Relaxed structures: Ga2Al3P5

In Ga2Al3P5 at 6 GPa, every P atom was replaced by N, As or Sb. Each began in the structure of Ga2Al3P5, and the atoms and the lattice relaxed at 6 GPa within its symmetry.

Ga2Al3P5 (I-4m2), at 6 GPa, relaxed in r2SCAN (VASP):
{"group": "I-4m2", "cell": {"a": 3.792, "c": 26.745}, "sites": [["Al", "2b", 0, 0, 0.5], ["Al", "4e", 0, 0, 0.1003], ["Ga", "4e", 0, 0, 0.2998], ["P", "2d", 0, 0.5, 0.75], ["P", "4f", 0, 0.5, 0.1502], ["P", "4f", 0, 0.5, 0.5502]]}

Ga2Al3N5 (I-4m2), at 6 GPa, relaxed in PBE (VASP):
{"group": "I-4m2", "cell": {"a": 3.125, "c": 22.02}, "sites": [["Al", "2b", 0, 0, 0.5], ["Al", "4e", 0, 0, 0.0972], ["Ga", "4e", 0, 0, 0.3022], ["N", "2d", 0, 0.5, 0.75], ["N", "4f", 0, 0.5, 0.1453], ["N", "4f", 0, 0.5, 0.5487]]}

Ga2Al3N5 (I-4m2), at 6 GPa, relaxed in r2SCAN (VASP):
{"group": "I-4m2", "cell": {"a": 3.102, "c": 21.871}, "sites": [["Al", "2b", 0, 0, 0.5], ["Al", "4e", 0, 0, 0.0973], ["Ga", "4e", 0, 0, 0.3021], ["N", "2d", 0, 0.5, 0.75], ["N", "4f", 0, 0.5, 0.1454], ["N", "4f", 0, 0.5, 0.5487]]}

Ga2Al3As5 (I-4m2), at 6 GPa, relaxed in PBE (VASP):
{"group": "I-4m2", "cell": {"a": 3.96, "c": 27.892}, "sites": [["Al", "2b", 0, 0, 0.5], ["Al", "4e", 0, 0, 0.0999], ["As", "2d", 0, 0.5, 0.75], ["As", "4f", 0, 0.5, 0.1497], ["As", "4f", 0, 0.5, 0.55], ["Ga", "4e", 0, 0, 0.3001]]}

Ga2Al3As5 (I-4m2), at 6 GPa, relaxed in r2SCAN (VASP):
{"group": "I-4m2", "cell": {"a": 3.924, "c": 27.679}, "sites": [["Al", "2b", 0, 0, 0.5], ["Al", "4e", 0, 0, 0.1002], ["As", "2d", 0, 0.5, 0.75], ["As", "4f", 0, 0.5, 0.15], ["As", "4f", 0, 0.5, 0.5501], ["Ga", "4e", 0, 0, 0.2999]]}

Ga2Al3Sb5 (I-4m2), at 6 GPa, relaxed in PBE (VASP):
{"group": "I-4m2", "cell": {"a": 4.273, "c": 29.908}, "sites": [["Al", "2b", 0, 0, 0.5], ["Al", "4e", 0, 0, 0.1004], ["Ga", "4e", 0, 0, 0.2996], ["Sb", "2d", 0, 0.5, 0.75], ["Sb", "4f", 0, 0.5, 0.1505], ["Sb", "4f", 0, 0.5, 0.5502]]}

Ga2Al3Sb5 (I-4m2), at 6 GPa, relaxed in r2SCAN (VASP):
{"group": "I-4m2", "cell": {"a": 4.243, "c": 29.767}, "sites": [["Al", "2b", 0, 0, 0.5], ["Al", "4e", 0, 0, 0.1007], ["Ga", "4e", 0, 0, 0.2995], ["Sb", "2d", 0, 0.5, 0.75], ["Sb", "4f", 0, 0.5, 0.1509], ["Sb", "4f", 0, 0.5, 0.5504]]}
